Relaxed structures: LiO4I

Sheets with different numbers of (001) layers were taken from layered LiO4I, stacked as in the bulk. Indices refer to the conventional cell of the ordered crystal (I41/a). Each sheet stands free in vacuum, and its atoms and in-plane lattice relaxed.

A sheet of LiO4I (I41/a), 3 layers, relaxed in PBE+D3(BJ) (VASP):
18
Lattice="4.8544 0 0 0 4.8544 0 0 0 20.822" pbc="T T F"
O 3.71 1.017 6.276
O 1.145 3.837 6.276
I 0 0 7.198
Li 2.427 2.427 7.881
O 0.964 1.139 8.225
O 3.891 3.716 8.225
O 3.331 1.29 9.529
O 1.524 3.564 9.529
I 2.427 0 10.411
Li 0 2.427 10.411
O 1.137 0.903 11.293
O 3.717 3.951 11.293
O 3.566 1.463 12.596
O 1.288 3.391 12.596
Li 0 0 12.94
I 2.427 2.427 13.624
O 1.41 1.282 14.546
O 3.444 3.572 14.546

A sheet of LiO4I (I41/a), 5 layers, relaxed in PBE+D3(BJ) (VASP):
30
Lattice="4.8844 0 0 0 4.8844 0 0 0 26.8226" pbc="T T F"
O 3.805 1.081 6.236
O 1.079 3.804 6.236
I 0 0 7.162
Li 2.442 2.442 7.881
O 1.053 1.076 8.178
O 3.832 3.808 8.178
O 3.412 1.335 9.444
O 1.472 3.55 9.444
I 2.442 0 10.2
Li 0 2.442 10.811
O 1.254 0.885 11.222
O 3.63 4 11.222
O 3.732 1.559 12.515
O 1.152 3.325 12.515
Li 0 0 13.411
I 2.442 2.442 13.411
O 1.559 1.152 14.308
O 3.325 3.732 14.308
O 4 1.254 15.6
O 0.885 3.63 15.6
Li 2.442 0 16.011
I 0 2.442 16.623
O 1.335 1.472 17.379
O 3.55 3.412 17.379
O 3.808 1.053 18.644
O 1.076 3.832 18.644
Li 2.442 2.442 18.941
I 0 0 19.661
O 1.081 1.079 20.587
O 3.804 3.805 20.587
